Relaxed structures: SrPbTi2O6

Biaxial strain was applied to SrPbTi2O6 in the (001) plane. Positive strain is tensile. The atoms and the rest of the lattice relaxed, so that the only stress is the imposed one.

SrPbTi2O6 (I-42m), -1% biaxial strain in the (001) plane, relaxed in PBEsol (VASP):
{"group": "I-42m", "cell": {"a": 5.462, "c": 7.906}, "sites": [["O", "4c", 0, 0.5, 0], ["O", "8i", 0.223, 0.223, 0.7509], ["Pb", "2b", 0, 0, 0.5], ["Sr", "2a", 0, 0, 0], ["Ti", "4d", 0, 0.5, 0.25]]}

SrPbTi2O6 (I-42m), -0.5% biaxial strain in the (001) plane, relaxed in PBEsol (VASP):
{"group": "I-42m", "cell": {"a": 5.49, "c": 7.872}, "sites": [["O", "4c", 0, 0.5, 0], ["O", "8i", 0.2262, 0.2262, 0.7507], ["Pb", "2b", 0, 0, 0.5], ["Sr", "2a", 0, 0, 0], ["Ti", "4d", 0, 0.5, 0.25]]}

SrPbTi2O6 (I-42m), +0.5% biaxial strain in the (001) plane, relaxed in PBEsol (VASP):
{"group": "I-42m", "cell": {"a": 5.545, "c": 7.81}, "sites": [["O", "4c", 0, 0.5, 0], ["O", "8i", 0.2323, 0.2323, 0.7504], ["Pb", "2b", 0, 0, 0.5], ["Sr", "2a", 0, 0, 0], ["Ti", "4d", 0, 0.5, 0.25]]}

SrPbTi2O6 (I-42m), +1% biaxial strain in the (001) plane, relaxed in PBEsol (VASP):
{"group": "I-42m", "cell": {"a": 5.573, "c": 7.781}, "sites": [["O", "4c", 0, 0.5, 0], ["O", "8i", 0.235, 0.235, 0.7503], ["Pb", "2b", 0, 0, 0.5], ["Sr", "2a", 0, 0, 0], ["Ti", "4d", 0, 0.5, 0.25]]}

SrPbTi2O6 (I-42m), +1% biaxial strain in the (001) plane, other dimensions held, relaxed in PBEsol (VASP):
{"group": "I-42m", "cell": {"a": 5.573, "c": 7.84}, "sites": [["O", "4c", 0, 0.5, 0], ["O", "8i", 0.2336, 0.2336, 0.7503], ["Pb", "2b", 0, 0, 0.5], ["Sr", "2a", 0, 0, 0], ["Ti", "4d", 0, 0.5, 0.25]]}
